Relaxed structures: TiWAl6

One point defect at a time was put into TiWAl6: Ti-on-Al antisite (next to 8 Al, 1 Ti and 3 W); Al vacancy (next to 8 Al, 3 Ti and 1 W); N interstitial. The perfect cell has 24 atoms. Its lattice was held, and the atoms relaxed.

A neutral Ti-on-Al antisite (next to 8 Al, 1 Ti and 3 W) in TiWAl6 (C2/m), 24-atom cell, relaxed in r2SCAN (VASP):
24
Lattice="-4.6027 -5.6671 0.0099 -4.6027 5.6671 0.0099 3.1261 0 -6.9574" pbc="T T T"
Ti -1.479 -1.895 -6.937
Ti -1.479 1.895 -6.937
Al -4.178 -1.88 -6.09
Al 0.393 0 -6.08
Al -4.178 1.88 -6.09
Al -2.29 -3.773 -5.22
Al -2.28 0 -5.225
Al -2.29 3.773 -5.22
Al -0.341 -1.923 -4.361
Al -0.341 1.923 -4.361
Al -4.981 0 -4.33
W -3.01 -1.869 -3.457
W 1.54 0 -3.489
W -3.01 1.869 -3.457
Al -5.711 -1.893 -2.572
Ti -1.128 0 -2.633
Al -5.711 1.893 -2.572
Al -3.817 -3.787 -1.728
Al -3.769 0 -1.7
Al -3.817 3.787 -1.728
Al -6.482 0 -0.857
Al -1.904 -1.897 -0.849
Al -1.904 1.897 -0.849
Ti -0.015 0 -0.008

A neutral Ti-on-Al antisite (next to 8 Al, 1 Ti and 3 W) in TiWAl6 (C2/m), 24-atom cell, relaxed in PBEsol (VASP):
24
Lattice="-4.6051 -5.6602 0.0069 -4.6051 5.6602 0.0069 3.1232 0 -6.9504" pbc="T T T"
Ti -1.485 -1.893 -6.932
Ti -1.485 1.893 -6.932
Al -4.184 -1.88 -6.09
Al 0.388 0 -6.077
Al -4.184 1.88 -6.09
Al -2.289 -3.77 -5.217
Al -2.277 0 -5.22
Al -2.289 3.77 -5.217
Al -0.345 -1.917 -4.352
Al -0.345 1.917 -4.352
Al -4.984 0 -4.331
W -3.007 -1.865 -3.453
W 1.531 0 -3.484
W -3.007 1.865 -3.453
Al -5.717 -1.886 -2.573
Ti -1.136 0 -2.637
Al -5.717 1.886 -2.573
Al -3.83 -3.784 -1.732
Al -3.772 0 -1.701
Al -3.83 3.784 -1.732
Al -1.903 -1.891 -0.854
Al -6.487 0 -0.857
Al -1.903 1.891 -0.854
Ti -0.016 0 -0.012

A neutral N interstitial in TiWAl6 (C2/m), 24-atom cell, relaxed in r2SCAN (VASP):
25
Lattice="-4.6027 -5.6671 0.0099 -4.6027 5.6671 0.0099 3.1261 0 -6.9574" pbc="T T T"
Ti -1.367 -1.93 -6.913
Ti -6.071 0 -6.93
Ti -1.367 1.93 -6.913
N -4.208 0 -6.089
Al -4.075 -1.938 -6.019
Al 0.493 0 -6.028
Al -4.075 1.938 -6.019
Al -2.239 -3.773 -5.18
Al -2.291 0 -5.217
Al -2.239 3.773 -5.18
Al -0.298 -1.889 -4.312
Al -0.298 1.889 -4.312
Al -4.848 0 -4.23
W -2.95 -1.907 -3.421
W -7.52 0 -3.41
W -2.95 1.907 -3.421
Al -5.63 -1.898 -2.556
Al -1.04 0 -2.577
Al -5.63 1.898 -2.556
Al -3.738 -3.776 -1.71
Al -3.738 3.776 -1.71
Al -3.664 0 -1.649
Al -6.349 0 -0.854
Al -1.83 -1.898 -0.844
Al -1.83 1.898 -0.844

A neutral N interstitial in TiWAl6 (C2/m), 24-atom cell, relaxed in PBEsol (VASP):
25
Lattice="-4.6051 -5.6602 0.0069 -4.6051 5.6602 0.0069 3.1232 0 -6.9504" pbc="T T T"
Ti -1.375 -1.927 -6.91
Ti -6.08 0 -6.922
Ti -1.375 1.927 -6.91
N -4.226 0 -6.1
Al -4.084 -1.947 -6.018
Al 0.485 0 -6.026
Al -4.084 1.947 -6.018
Al -2.23 -3.769 -5.174
Al -2.293 0 -5.214
Al -2.23 3.769 -5.174
Al -0.302 -1.881 -4.309
Al -0.302 1.881 -4.309
Al -4.854 0 -4.223
W -2.956 -1.907 -3.423
W -7.526 0 -3.411
W -2.956 1.907 -3.423
Al -5.634 -1.902 -2.558
Al -1.045 0 -2.575
Al -5.634 1.902 -2.558
Al -3.741 -3.773 -1.707
Al -3.669 0 -1.652
Al -3.741 3.773 -1.707
Al -6.345 0 -0.867
Al -1.83 -1.894 -0.843
Al -1.83 1.894 -0.843
